Relaxed structures: NbW2Pt2Al4

Hydrostatic pressure was applied to NbW2Pt2Al4. The atoms and the lattice relaxed at each pressure.

NbW2Pt2Al4 (C222), unstable to distortion according to a learned potential, relaxed in PBEsol:
{"group": "C222", "cell": {"a": 4.762, "b": 8.449, "c": 6.878}, "sites": [["Al", "8l", 0.2446, 0.0848, 0.8419], ["Nb", "2c", 0, 0.5, 0.5], ["Pt", "4h", 0, 0.1567, 0.5], ["W", "4k", 0.25, 0.25, 0.1706]]}

NbW2Pt2Al4 (C222), unstable to distortion according to a learned potential, relaxed in HSE06:
{"group": "C222", "cell": {"a": 4.755, "b": 8.463, "c": 6.899}, "sites": [["Al", "8l", 0.2442, 0.0845, 0.8436], ["Nb", "2c", 0, 0.5, 0.5], ["Pt", "4h", 0, 0.1557, 0.5], ["W", "4k", 0.25, 0.25, 0.1703]]}

NbW2Pt2Al4 (C222), at 2 GPa, relaxed in r2SCAN:
{"group": "C222", "cell": {"a": 4.749, "b": 8.461, "c": 6.887}, "sites": [["Al", "8l", 0.2445, 0.0846, 0.8433], ["Nb", "2c", 0, 0.5, 0.5], ["Pt", "4h", 0, 0.1562, 0.5], ["W", "4k", 0.25, 0.25, 0.17]]}

NbW2Pt2Al4 (C222), at 2 GPa, relaxed in PBEsol:
{"group": "C222", "cell": {"a": 4.746, "b": 8.419, "c": 6.856}, "sites": [["Al", "8l", 0.2447, 0.0846, 0.8418], ["Nb", "2c", 0, 0.5, 0.5], ["Pt", "4h", 0, 0.1568, 0.5], ["W", "4k", 0.25, 0.25, 0.1701]]}

NbW2Pt2Al4 (C222), at 2 GPa, relaxed in HSE06:
{"group": "C222", "cell": {"a": 4.74, "b": 8.437, "c": 6.877}, "sites": [["Al", "8l", 0.2443, 0.0843, 0.8434], ["Nb", "2c", 0, 0.5, 0.5], ["Pt", "4h", 0, 0.1558, 0.5], ["W", "4k", 0.25, 0.25, 0.1699]]}

NbW2Pt2Al4 (C222), at 4 GPa, relaxed in r2SCAN:
{"group": "C222", "cell": {"a": 4.734, "b": 8.434, "c": 6.866}, "sites": [["Al", "8l", 0.2446, 0.0845, 0.8431], ["Nb", "2c", 0, 0.5, 0.5], ["Pt", "4h", 0, 0.1563, 0.5], ["W", "4k", 0.25, 0.25, 0.1695]]}

NbW2Pt2Al4 (C222), at 4 GPa, relaxed in PBEsol:
{"group": "C222", "cell": {"a": 4.73, "b": 8.393, "c": 6.835}, "sites": [["Al", "8l", 0.2448, 0.0845, 0.8416], ["Nb", "2c", 0, 0.5, 0.5], ["Pt", "4h", 0, 0.157, 0.5], ["W", "4k", 0.25, 0.25, 0.1696]]}

NbW2Pt2Al4 (C222), at 4 GPa, relaxed in HSE06:
{"group": "C222", "cell": {"a": 4.725, "b": 8.411, "c": 6.855}, "sites": [["Al", "8l", 0.2444, 0.0842, 0.8433], ["Nb", "2c", 0, 0.5, 0.5], ["Pt", "4h", 0, 0.1559, 0.5], ["W", "4k", 0.25, 0.25, 0.1695]]}

NbW2Pt2Al4 (C222), at 8 GPa, relaxed in r2SCAN:
{"group": "C222", "cell": {"a": 4.706, "b": 8.382, "c": 6.825}, "sites": [["Al", "8l", 0.2448, 0.0842, 0.8428], ["Nb", "2c", 0, 0.5, 0.5], ["Pt", "4h", 0, 0.1566, 0.5], ["W", "4k", 0.25, 0.25, 0.1687]]}

NbW2Pt2Al4 (C222), at 8 GPa, relaxed in PBEsol:
{"group": "C222", "cell": {"a": 4.702, "b": 8.343, "c": 6.795}, "sites": [["Al", "8l", 0.2449, 0.0842, 0.8413], ["Nb", "2c", 0, 0.5, 0.5], ["Pt", "4h", 0, 0.1573, 0.5], ["W", "4k", 0.25, 0.25, 0.1686]]}

NbW2Pt2Al4 (C222), at 8 GPa, relaxed in HSE06:
{"group": "C222", "cell": {"a": 4.697, "b": 8.362, "c": 6.815}, "sites": [["Al", "8l", 0.2446, 0.0839, 0.8429], ["Nb", "2c", 0, 0.5, 0.5], ["Pt", "4h", 0, 0.1562, 0.5], ["W", "4k", 0.25, 0.25, 0.1686]]}
